Trigonal Nb3Mo3CoAg from first principles

The starting structure is that of Mo3Pt (Pm-3n), with half of the Mo replaced by Nb and Pt replaced by equal parts of Co and Ag in one ordered arrangement.

The geometry is from PBE (VASP, 450 eV cutoff) under symmetry constraints. Single-point runs followed with r2SCAN (VASP). Values from the machine-learned potential MACE-MPA-0 follow a separate relaxation.

Computing times, on virtual CPUs of a shared server
Method | k-points | One run
PBE (VASP) | 8×8×8 | 2.6 min on 12 CPUs
r2SCAN (VASP) | 8×8×8 | 9.2 min on 16 CPUs
MACE-MPA-0 | n/a | under 1 s on 1 CPU
One run is the wall time to compute the 8-atom cell from scratch, at fixed geometry with those k-points, plus any analysis of its bands, orbitals and charges, which differs between methods.

The density of states is a broadened average over interpolated bands, and can be 20% or more from the value at the Fermi level itself. The spins were started parallel, and another order may lie lower. The k-mesh alone can make changes of about 3% in the density of states, so its trend here is hardly resolved.

The crystal is trigonal (R3). Its primitive cell in POSCAR format:
Nb3Mo3CoAg
1.0
0 -4.1276 2.9298
3.5746 2.0638 2.9298
-3.5746 2.0638 2.9298
Co Nb Mo Ag
1 3 3 1
Direct
0.9949 0.9949 0.9949
0.7586 0.4944 0.0045
0.0045 0.7586 0.4944
0.4944 0.0045 0.7586
0.2446 0.4943 0.0056
0.0056 0.2446 0.4943
0.4943 0.0056 0.2446
0.503 0.503 0.503

Property | PBE | MACE-MPA-0 | r2SCAN
Formation energy (eV/atom) | 0.153 | 0.142 | n/a
Spin moment per atom (μB) | 0.17 | n/a | 0.27
Volume per atom (Å³) | 16.21 | 16.14 | n/a
Bulk modulus (GPa) | n/a | 185 | n/a
Density of states at E_F (states/eV per atom) | 1.14 | n/a | 0.95

It has no band gap in PBE, and the states at the Fermi level are mainly Mo d and Nb d.

At 0 K, MACE-MPA-0 finds no imaginary vibration in a supercell of 64 atoms. In PBE it is unstable against its elements.